Orthorhombic CrV2CSi from first principles

The starting structure is that of Cr3GeC (Cmcm), with the Cr on one of its sites replaced by V, and Ge replaced by Si.

Method
VASP relaxed the atoms and the lattice in PBE, with PBE PAW potentials (C, Si, V_pv, Cr_pv), a 520 eV cutoff, Gaussian smearing of 0.1 eV and 10×10×4 k-points along the computed cell's own vectors. The spins are collinear and spin–orbit coupling is left out, so no moment has an orbital part. An atom's moment is the part within a sphere round it, so the atoms' moments needn't add up to the cell's. In a test, such moments on V to Ni lay typically 0.2 to 0.4 μB from measured ordered moments. In a test, a search of spin orders like the one below ended with antiparallel spins for three in four known antiferromagnets, and with parallel ones for seven in eight ferromagnets.

Computing times, on virtual CPUs of a shared Intel Xeon server
Method | k-points | Work | Runs | Total CPU time
PBE (VASP) | 10×10×4 | 1 cell of 10 atoms, relaxed | 7 | 3.8 h
A total includes any relaxation, mostly from another method's geometry, and further runs for band edges, spin states, other properties or references, whose cells and meshes can differ.

The PBE formation energy is against the pure elements, each relaxed by the same method, and has no fitted corrections. In a test on known compounds, such values lay typically 0.05 eV per atom from measured enthalpies, and over 0.18 in one case of ten. It doesn't show whether the crystal is stable against other compounds.

Structure
The crystal is orthorhombic (Cmcm). Its 10-atom cell in extended XYZ format, in Å:
10
Lattice="1.4513 -5.2 0 1.4513 5.2 0 0 0 7.6233" pbc="T T T"
C 1.451 0 0
C 1.451 0 3.812
Si 1.451 2.751 5.717
Si 1.451 -2.751 1.906
V 1.451 -3.861 7.235
V 1.451 3.861 0.388
V 1.451 -3.861 4.2
V 1.451 3.861 3.424
Cr 1.451 -0.445 5.717
Cr 1.451 0.445 1.906

Spin moments in μB, in the same order of atoms:
PBE: −0.02 −0.02 −0.01 −0.01 0.04 0.04 0.04 0.04 0.92 0.92

Results
Net spin moment of the 10-atom cell: PBE gives 2.05 μB
Formation energy: PBE gives −0.429 eV/atom
Volume: PBE gives 11.51 Å³ per atom

In PBE the state given has parallel spins, and no gap or one of under 0.1 eV. Its spins started with sizes of 2.5 μB on V and 3 μB on Cr. The crystal was first relaxed from a start with parallel spins, and two other patterns of signs were then tried at that geometry. The first state is the one given. The nearest other had antiparallel spins that cancel, and lay 6 meV per atom of Cr above it. So small a difference leaves the true order open. The relaxation kept the symmetry of the atoms and their starting spins. Any distortions of under 0.02 Å were then averaged out.